Relaxed structures: HfZrFe4

In HfZrFe4, one Fe atom in 16 was replaced by Mn or Ru. All runs used one cell of 24 atoms, in which the atoms and the lattice relaxed.

HfZrFe4 (F-43m), spin-polarized, relaxed in PBEsol (GPAW):
{"group": "F-43m", "cell": {"a": 6.92}, "sites": [["Fe", "16e", 0.1252, 0.1252, 0.6252], ["Hf", "4a", 0, 0, 0], ["Zr", "4c", 0.25, 0.25, 0.25]]}

Mn substituting for Fe in HfZrFe4 (F-43m), 1 in 16, spin-polarized, relaxed in PBEsol (GPAW):
{"group": "R3m", "cell": {"a": 9.781, "c": 12.007}, "sites": [["Fe", "9b", 0.0001, 0.5, 0.3748], ["Fe", "9b", 0.0834, 0.1669, 0.5418], ["Fe", "9b", 0.1664, 0.0832, 0.2083], ["Fe", "18c", 0.0836, 0.4166, 0.5418], ["Hf", "3a", 0, 0, 0.9999], ["Hf", "9b", 0.1667, 0.3334, 0.3332], ["Mn", "3a", 0, 0, 0.3747], ["Zr", "3a", 0, 0, 0.7501], ["Zr", "9b", 0.0002, 0.5001, 0.7501]]}

Mn substituting for Fe in HfZrFe4 (F-43m), 1 in 16, spin-polarized, relaxed in r2SCAN (VASP):
{"group": "R3m", "cell": {"a": 9.968, "c": 12.289}, "sites": [["Fe", "9b", 0.0001, 0.5, 0.3748], ["Fe", "9b", 0.0837, 0.1674, 0.5438], ["Fe", "9b", 0.1669, 0.0835, 0.2063], ["Fe", "18c", 0.0837, 0.4168, 0.5418], ["Hf", "3a", 0, 0, 0.9994], ["Hf", "9b", 0.0001, 0.5, 0.9999], ["Mn", "3a", 0, 0, 0.3748], ["Zr", "3a", 0, 0, 0.7506], ["Zr", "9b", 0.1667, 0.3335, 0.0834]]}

Ru substituting for Fe in HfZrFe4 (F-43m), 1 in 16, spin-polarized, relaxed in PBEsol (GPAW):
{"group": "R3m", "cell": {"a": 9.792, "c": 12.11}, "sites": [["Fe", "9b", 0.0001, 0.5, 0.3749], ["Fe", "9b", 0.0841, 0.1681, 0.5454], ["Fe", "9b", 0.1677, 0.0838, 0.2047], ["Fe", "18c", 0.0838, 0.4168, 0.5418], ["Hf", "3a", 0, 0, 0.9989], ["Hf", "9b", 0.1672, 0.3344, 0.3331], ["Ru", "3a", 0, 0, 0.3747], ["Zr", "3a", 0, 0, 0.7511], ["Zr", "9b", 0.0012, 0.5006, 0.7501]]}

Ru substituting for Fe in HfZrFe4 (F-43m), 1 in 16, spin-polarized, relaxed in r2SCAN (VASP):
{"group": "R3m", "cell": {"a": 9.976, "c": 12.332}, "sites": [["Fe", "9b", 0.084, 0.168, 0.545], ["Fe", "9b", 0.1667, 0.3333, 0.7081], ["Fe", "9b", 0.1676, 0.0838, 0.2051], ["Fe", "18c", 0.0835, 0.4166, 0.5418], ["Hf", "3a", 0, 0, 0.9994], ["Hf", "9b", 0.0001, 0.5001, 0], ["Ru", "3a", 0, 0, 0.3747], ["Zr", "3a", 0, 0, 0.7507], ["Zr", "9b", 0, 0.5, 0.75]]}
